Crystal record: TaNbN2 (P-62m)

The starting structure is that of TaN (P-6m2), with 1/2 of the Ta replaced by Nb in one ordered arrangement.

Method
Structure relaxed by PBE in the program VASP. Relaxed separately: the machine-learned potential SevenNet-0.

Computing times, on virtual CPUs of a shared server
Method | k-points | One run
PBE (VASP) | 7×7×6 | 3.7 min on 1 CPU
SevenNet-0 | n/a | under 1 s on 1 CPU
One run is the wall time to compute the 12-atom cell from scratch, at fixed geometry with those k-points, plus any analysis of its bands, orbitals and charges, which differs between methods.

The density of states is a broadened average over interpolated bands, and can be 20% or more from the value at the Fermi level itself. The k-mesh alone can make changes of about 3% in the density of states, so its trend here is hardly resolved.

Structure
The crystal is hexagonal (P-62m). Its primitive cell in POSCAR format:
TaNbN2
1.0
4.4333 0 -2.5596
-4.4333 0 -2.5596
0 5.7828 0
N Nb Ta
6 3 3
Direct
0.3333 0 0.2504
0.3333 0 0.7496
0.6667 0.6667 0.2504
0.6667 0.6667 0.7496
0 0.3333 0.2504
0 0.3333 0.7496
0 0 0.5
0.3333 0.6667 0
0.6667 0.3333 0
0 0 0
0.3333 0.6667 0.5
0.6667 0.3333 0.5

Properties
Property | PBE | SevenNet-0
Formation energy (eV/atom) | −1.166 | −1.011
Volume per atom (Å³) | 10.94 | 11.02
Bulk modulus (GPa) | n/a | 327
Density of states within 0.4 eV of E_F (states/eV per atom) | 0.09 | n/a

It has no band gap in PBE, and the states at the Fermi level are mainly Ta d and Nb d.

Stability
At 0 K, SevenNet-0 finds no imaginary vibration in a supercell of 48 atoms.